Relaxed structures: Ba2CuWO6

The Cu and W atoms of Ba2CuWO6 were arranged in different patterns on the sites that they share. All patterns used one cell of 20 atoms with 4 of these sites, and the atoms and the lattice relaxed.

Ba2CuWO6 (I4/mmm), spin-polarized, relaxed in PBEsol (VASP):
{"group": "I4/mmm", "cell": {"a": 5.74, "c": 8.019}, "sites": [["Ba", "4d", 0, 0.5, 0.25], ["Cu", "2a", 0, 0, 0], ["O", "4e", 0, 0, 0.2589], ["O", "8h", 0.238, 0.238, 0.5], ["W", "2b", 0, 0, 0.5]]}

Ba2CuWO6 (P4/mmm), P4/mmm order with 67% unlike pairs, relaxed in PBEsol (VASP):
{"group": "P4/mmm", "cell": {"a": 5.824, "c": 3.959}, "sites": [["Ba", "2e", 0, 0.5, 0.5], ["Cu", "1a", 0, 0, 0], ["O", "1b", 0, 0, 0.5], ["O", "1d", 0.5, 0.5, 0.5], ["O", "4j", 0.2693, 0.2693, 0], ["W", "1c", 0.5, 0.5, 0]]}

Ba2CuWO6 (P4/mmm), P4/mmm order with 33% unlike pairs, relaxed in PBEsol (VASP):
{"group": "P4/mmm", "cell": {"a": 3.895, "c": 9.108}, "sites": [["Ba", "2g", 0, 0, 0.2097], ["Cu", "1c", 0.5, 0.5, 0], ["O", "2e", 0, 0.5, 0.5], ["O", "2f", 0, 0.5, 0], ["O", "2h", 0.5, 0.5, 0.2932], ["W", "1d", 0.5, 0.5, 0.5]]}
